Relaxed structures: ScCu4P2

Films of ScCu4P2 with (11-20) faces were cut to different thicknesses. Each has the bulk's composition, and bare surfaces. Indices refer to the conventional cell of the ordered crystal (R-3m). The in-plane lattice was held at the bulk's, and all atoms relaxed.

ScCu4P2 (R-3m), relaxed in PBEsol:
{"group": "R-3m", "cell": {"a": 3.905, "c": 20.797}, "sites": [["Cu", "6c", 0, 0, 0.1454], ["Cu", "6c", 0, 0, 0.4263], ["P", "6c", 0, 0, 0.2581], ["Sc", "3a", 0, 0, 0]]}

ScCu4P2 (R-3m), relaxed in r2SCAN+rVV10:
{"group": "R-3m", "cell": {"a": 3.911, "c": 21.0}, "sites": [["Cu", "6c", 0, 0, 0.1472], ["Cu", "6c", 0, 0, 0.429], ["P", "6c", 0, 0, 0.2587], ["Sc", "3a", 0, 0, 0]]}

The (11-20) surface of ScCu4P2 (R-3m), 3.9 Å film, relaxed in r2SCAN:
14
Lattice="7.3917 0.0227 0 -2.1008 6.4601 0 0 0 14.9524" pbc="T T F"
Cu 4.922 0.109 6.363
Cu 3.538 2.251 6.358
Cu 1.753 4.232 6.358
Cu 0.369 6.374 6.363
P 1.228 1.886 6.631
P 4.063 4.597 6.631
Sc -1.05 3.23 6.975
Sc 0 0 7.978
P 5.114 1.367 8.321
P 0.177 5.116 8.321
Cu 2.804 1.002 8.595
Cu 1.42 3.144 8.589
Cu 3.871 3.339 8.589
Cu 2.487 5.481 8.595

The (11-20) surface of ScCu4P2 (R-3m), 3.9 Å film, relaxed in PBEsol:
14
Lattice="7.2896 0.0001 0 -2.0914 6.4312 0 0 0 14.9524" pbc="T T F"
Cu 4.87 0.11 6.357
Cu 3.496 2.238 6.37
Cu 1.702 4.194 6.37
Cu 0.328 6.321 6.357
P 1.213 1.861 6.64
P 3.986 4.571 6.64
Sc -1.046 3.216 6.95
Sc 0 0 8.002
P 5.031 1.355 8.313
P 0.167 5.076 8.313
Cu 2.748 0.978 8.582
Cu 1.374 3.106 8.596
Cu 3.824 3.325 8.596
Cu 2.45 5.453 8.582

The (11-20) surface of ScCu4P2 (R-3m), 3.9 Å film, relaxed in r2SCAN+rVV10:
14
Lattice="7.3561 0.0175 0 -2.0951 6.4427 0 0 0 14.9524" pbc="T T F"
Cu 4.901 0.114 6.366
Cu 3.521 2.243 6.36
Cu 1.74 4.217 6.36
Cu 0.36 6.346 6.366
P 1.22 1.874 6.625
P 4.041 4.586 6.625
Sc -1.048 3.221 6.961
Sc 0 0 7.991
P 5.088 1.365 8.328
P 0.173 5.095 8.328
Cu 2.787 0.996 8.592
Cu 1.407 3.125 8.587
Cu 3.853 3.335 8.587
Cu 2.474 5.464 8.592

The (11-20) surface of ScCu4P2 (R-3m), 5.9 Å film, relaxed in r2SCAN:
21
Lattice="7.3917 0.0227 0 -2.1008 6.4601 0 0 0 16.9049" pbc="T T F"
P 1.184 1.763 6.386
Cu 3.502 2.333 6.367
Cu 1.789 4.15 6.367
P 4.107 4.72 6.386
Cu 4.983 0.224 6.542
Cu 0.308 6.259 6.542
Sc -1.05 3.23 6.653
Sc 0 0 8.452
Cu 2.957 1.171 8.452
P 5.189 1.58 8.452
Cu 1.112 2.77 8.452
Cu 4.179 3.712 8.452
P 0.102 4.903 8.452
Cu 2.334 5.311 8.452
Sc -1.05 3.23 10.252
Cu 4.983 0.224 10.363
Cu 0.308 6.259 10.363
P 1.184 1.763 10.519
Cu 3.502 2.333 10.538
Cu 1.789 4.15 10.538
P 4.107 4.72 10.519

The (11-20) surface of ScCu4P2 (R-3m), 5.9 Å film, relaxed in PBEsol:
21
Lattice="7.2896 0.0001 0 -2.0914 6.4312 0 0 0 16.9049" pbc="T T F"
P 1.159 1.73 6.394
Cu 3.452 2.314 6.396
Cu 1.747 4.117 6.396
P 4.039 4.702 6.394
Cu 4.94 0.24 6.533
Cu 0.258 6.192 6.533
Sc -1.046 3.216 6.664
Sc 0 0 8.452
Cu 2.88 1.111 8.452
P 5.098 1.561 8.452
Cu 1.093 2.75 8.452
Cu 4.106 3.681 8.452
P 0.101 4.87 8.452
Cu 2.319 5.32 8.452
Sc -1.046 3.216 10.241
Cu 4.94 0.24 10.372
Cu 0.258 6.192 10.372
P 1.159 1.73 10.511
Cu 3.452 2.314 10.508
Cu 1.747 4.117 10.508
P 4.039 4.702 10.511

The (11-20) surface of ScCu4P2 (R-3m), 5.9 Å film, relaxed in r2SCAN+rVV10:
21
Lattice="7.3561 0.0175 0 -2.0951 6.4427 0 0 0 16.9049" pbc="T T F"
P 1.173 1.749 6.388
Cu 3.484 2.322 6.378
Cu 1.777 4.138 6.378
P 4.088 4.711 6.388
Cu 4.962 0.229 6.538
Cu 0.299 6.231 6.538
Sc -1.048 3.221 6.654
Sc 0 0 8.452
Cu 2.932 1.15 8.452
P 5.159 1.573 8.452
Cu 1.117 2.766 8.452
Cu 4.144 3.694 8.452
P 0.102 4.887 8.452
Cu 2.329 5.31 8.452
Sc -1.048 3.221 10.251
Cu 4.962 0.229 10.367
Cu 0.299 6.231 10.367
P 1.173 1.749 10.517
Cu 3.484 2.322 10.527
Cu 1.777 4.138 10.527
P 4.088 4.711 10.517

The (11-20) surface of ScCu4P2 (R-3m), 7.8 Å film, relaxed in r2SCAN:
28
Lattice="7.3917 0.0227 0 -2.1008 6.4601 0 0 0 18.8573" pbc="T T F"
Cu 4.932 0.214 6.422
Cu 3.519 2.358 6.39
Cu 1.772 4.125 6.39
Cu 0.359 6.269 6.422
P 1.216 1.77 6.496
P 4.075 4.713 6.496
Sc -1.05 3.23 6.729
Sc 0 0 8.246
P 5.225 1.611 8.319
P 0.066 4.872 8.319
Cu 2.991 1.069 8.4
Cu 2.3 5.414 8.4
Cu 1.172 2.811 8.593
Cu 4.119 3.672 8.593
Cu 5.169 0.442 10.264
Cu 0.122 6.041 10.264
P 1.116 1.642 10.538
Cu 3.351 2.183 10.457
Cu 1.94 4.299 10.457
P 4.175 4.841 10.538
Sc -1.05 3.23 10.612
Sc 0 0 12.129
P 5.125 1.483 12.361
Cu 1.409 3.039 12.435
Cu 3.882 3.444 12.435
P 0.166 5 12.361
Cu 2.822 0.895 12.468
Cu 2.468 5.588 12.468

The (11-20) surface of ScCu4P2 (R-3m), 7.8 Å film, relaxed in PBEsol:
28
Lattice="7.2896 0.0001 0 -2.0914 6.4312 0 0 0 18.8573" pbc="T T F"
Cu 4.882 0.215 6.418
Cu 3.473 2.336 6.421
Cu 1.725 4.096 6.421
Cu 0.316 6.216 6.418
P 1.194 1.745 6.501
P 4.004 4.686 6.501
Sc -1.046 3.216 6.73
Sc 0 0 8.264
P 5.126 1.584 8.321
P 0.072 4.848 8.321
Cu 2.891 1.028 8.42
Cu 2.307 5.403 8.42
Cu 1.112 2.776 8.584
Cu 4.087 3.656 8.584
Cu 5.132 0.44 10.273
Cu 0.066 5.991 10.273
Cu 3.353 2.187 10.438
Cu 1.846 4.244 10.438
P 1.118 1.632 10.537
P 4.081 4.799 10.537
Sc -1.046 3.216 10.593
Sc 0 0 12.127
Cu 2.771 0.88 12.436
P 5.05 1.47 12.356
Cu 1.362 3.001 12.44
Cu 3.836 3.43 12.44
P 0.149 4.961 12.356
Cu 2.427 5.551 12.436

The (11-20) surface of ScCu4P2 (R-3m), 7.8 Å film, relaxed in r2SCAN+rVV10:
28
Lattice="7.3561 0.0175 0 -2.0951 6.4427 0 0 0 18.8573" pbc="T T F"
Cu 4.912 0.217 6.427
Cu 3.5 2.345 6.402
Cu 1.761 4.115 6.402
Cu 0.349 6.243 6.427
P 1.205 1.758 6.495
P 4.056 4.702 6.495
Sc -1.048 3.221 6.725
Sc 0 0 8.262
P 5.196 1.605 8.327
P 0.065 4.856 8.327
Cu 2.965 1.055 8.408
Cu 2.296 5.405 8.408
Cu 1.171 2.801 8.587
Cu 4.09 3.66 8.587
Cu 5.137 0.438 10.271
Cu 0.124 6.022 10.271
Cu 3.344 2.184 10.449
Cu 1.917 4.276 10.449
P 1.112 1.634 10.53
P 4.149 4.826 10.53
Sc -1.048 3.221 10.596
Sc 0 0 12.132
P 5.103 1.481 12.363
Cu 1.396 3.022 12.43
Cu 3.865 3.438 12.43
P 0.158 4.979 12.363
Cu 2.808 0.894 12.456
Cu 2.453 5.566 12.456

The (11-20) surface of ScCu4P2 (R-3m), 9.8 Å film, relaxed in r2SCAN:
35
Lattice="7.3917 0.0227 0 -2.1008 6.4601 0 0 0 20.8098" pbc="T T F"
P 1.138 1.758 6.327
P 4.153 4.725 6.327
Cu 3.42 2.265 6.544
Cu 1.871 4.217 6.544
Cu 4.956 0.14 6.567
Cu 0.335 6.343 6.567
Sc -1.05 3.23 6.661
Sc 0 0 8.314
P 5.16 1.64 8.334
P 0.131 4.843 8.334
Cu 1.128 2.696 8.415
Cu 4.163 3.787 8.415
Cu 2.953 1.01 8.687
Cu 2.338 5.472 8.687
Cu 5.273 0.612 10.405
P 1.199 1.559 10.405
Cu 3.578 2.509 10.405
Sc -1.05 3.23 10.405
Cu 1.713 3.974 10.405
P 4.092 4.923 10.405
Cu 0.018 5.87 10.405
Cu 2.953 1.01 12.123
Cu 2.338 5.472 12.123
Cu 1.128 2.696 12.395
Cu 4.163 3.787 12.395
Sc 0 0 12.496
P 5.16 1.64 12.476
P 0.131 4.843 12.476
Sc -1.05 3.23 14.148
Cu 4.956 0.14 14.242
Cu 0.335 6.343 14.242
Cu 3.42 2.265 14.266
Cu 1.871 4.217 14.266
P 1.138 1.758 14.483
P 4.153 4.725 14.483

The (11-20) surface of ScCu4P2 (R-3m), 9.8 Å film, relaxed in PBEsol:
35
Lattice="7.2896 0.0001 0 -2.0914 6.4312 0 0 0 20.8098" pbc="T T F"
P 1.12 1.74 6.352
P 4.078 4.691 6.352
Cu 4.903 0.149 6.542
Cu 3.389 2.252 6.538
Cu 1.809 4.179 6.538
Cu 0.295 6.282 6.542
Sc -1.046 3.216 6.673
Sc 0 0 8.326
P 5.074 1.607 8.343
P 0.124 4.824 8.343
Cu 1.094 2.692 8.433
Cu 4.104 3.739 8.433
Cu 2.868 0.973 8.654
Cu 2.331 5.458 8.654
Cu 5.233 0.589 10.405
P 1.168 1.55 10.405
Cu 3.502 2.437 10.405
Sc -1.046 3.216 10.405
Cu 1.697 3.995 10.405
P 4.03 4.881 10.405
Cu -0.035 5.842 10.405
Cu 2.868 0.973 12.156
Cu 2.331 5.458 12.156
Cu 1.094 2.692 12.377
Cu 4.104 3.739 12.377
Sc 0 0 12.484
P 5.074 1.607 12.467
P 0.124 4.824 12.467
Sc -1.046 3.216 14.136
Cu 4.903 0.149 14.268
Cu 3.389 2.252 14.272
Cu 1.809 4.179 14.272
Cu 0.295 6.282 14.268
P 1.12 1.74 14.457
P 4.078 4.691 14.457

The (11-20) surface of ScCu4P2 (R-3m), 9.8 Å film, relaxed in r2SCAN+rVV10:
35
Lattice="7.3561 0.0175 0 -2.0951 6.4427 0 0 0 20.8098" pbc="T T F"
P 1.129 1.745 6.332
P 4.131 4.715 6.332
Cu 4.933 0.145 6.571
Cu 3.404 2.255 6.552
Cu 1.857 4.205 6.552
Cu 0.328 6.315 6.571
Sc -1.048 3.221 6.661
Sc 0 0 8.323
P 5.136 1.635 8.342
P 0.125 4.825 8.342
Cu 1.131 2.69 8.418
Cu 4.13 3.77 8.418
Cu 2.933 1.001 8.687
Cu 2.328 5.459 8.687
Cu 5.242 0.607 10.405
P 1.186 1.552 10.405
Cu 3.557 2.493 10.405
Sc -1.048 3.221 10.405
Cu 1.704 3.967 10.405
P 4.075 4.908 10.405
Cu 0.019 5.854 10.405
Cu 2.933 1.001 12.123
Cu 2.328 5.459 12.123
Cu 1.131 2.69 12.391
Cu 4.13 3.77 12.391
Sc 0 0 12.487
P 5.136 1.635 12.468
P 0.125 4.825 12.468
Sc -1.048 3.221 14.148
Cu 4.933 0.145 14.238
Cu 0.328 6.315 14.238
Cu 3.404 2.255 14.258
Cu 1.857 4.205 14.258
P 1.129 1.745 14.478
P 4.131 4.715 14.478
